Tetragonal DyFe4Cd2 from first principles

The starting structure is that of NdNi4Sn2 (I4/mcm), with Nd replaced by Dy, Ni replaced by Fe, and Sn replaced by Cd.

Method
VASP relaxed the atoms and the lattice in PBE, with PBE PAW potentials (Fe_pv, Cd, Dy_3), a 520 eV cutoff, Gaussian smearing of 0.1 eV and 5×5×5 k-points along the computed cell's own vectors. The spins are collinear and spin–orbit coupling is left out, so no moment has an orbital part. An atom's moment is the part within a sphere round it, so the atoms' moments needn't add up to the cell's. In a test, such moments on V to Ni lay typically 0.2 to 0.4 μB from measured ordered moments. In a test, a search of spin orders like the one below ended with antiparallel spins for three in four known antiferromagnets, and with parallel ones for seven in eight ferromagnets.

Computing times, on virtual CPUs of a shared Intel Xeon server
Method | k-points | Work | Runs | Total CPU time
PBE (VASP) | 5×5×5 | 1 cell of 14 atoms, relaxed | 5 | 3.2 h
A total includes any relaxation, mostly from another method's geometry, and further runs for band edges, spin states, other properties or references, whose cells and meshes can differ.

The 4f electrons of Dy are frozen in the core, as in Dy³⁺, so no computed moment includes theirs. By Hund's rules the free ion has 10 μB, from spin and orbit together, and a crystal's field can lower that. The PBE formation energy is against the pure elements, each relaxed by the same method, and has no fitted corrections. In a test on known compounds, such values lay typically 0.05 eV per atom from measured enthalpies, and over 0.18 in one case of ten.

Structure
The crystal is tetragonal, I4/mcm (No. 140), with a = 7.447 Å, c = 8.893 Å. These and the sites are of the conventional cell, and the computed one has 14 atoms.

Element | Site | Position | Spin moment in PBE, without the 4f electrons of Dy (μB)
Fe | 16l | 0.1379, 0.3621, 0.1889 | 2.32
Cd | 8h | 0.3381, 0.1619, 0 | −0.05
Dy | 4a | 0, 0, 1/4 | −0.24

Results
Property | Method and value
Net spin moment of the 14-atom cell, without the 4f electrons of Dy | PBE gives 17.64 μB
Formation energy | PBE gives 0.163 eV/atom
Volume | PBE gives 17.61 Å³ per atom

In PBE the state given has parallel spins, and no gap or one of under 0.1 eV. Its spins started with sizes of 3 μB on Fe. The crystal was first relaxed from a start with parallel spins, and two other patterns of signs were then tried at that geometry. The first state is the one given. The nearest other had antiparallel spins that cancel, and lay 12 meV per atom of Fe above it. An order that wasn't tried may lie lower. The relaxation kept the symmetry of the atoms and their starting spins. Any distortions of under 0.02 Å were then averaged out.

As the formation energy is positive, the crystal is unstable against its elements in this method.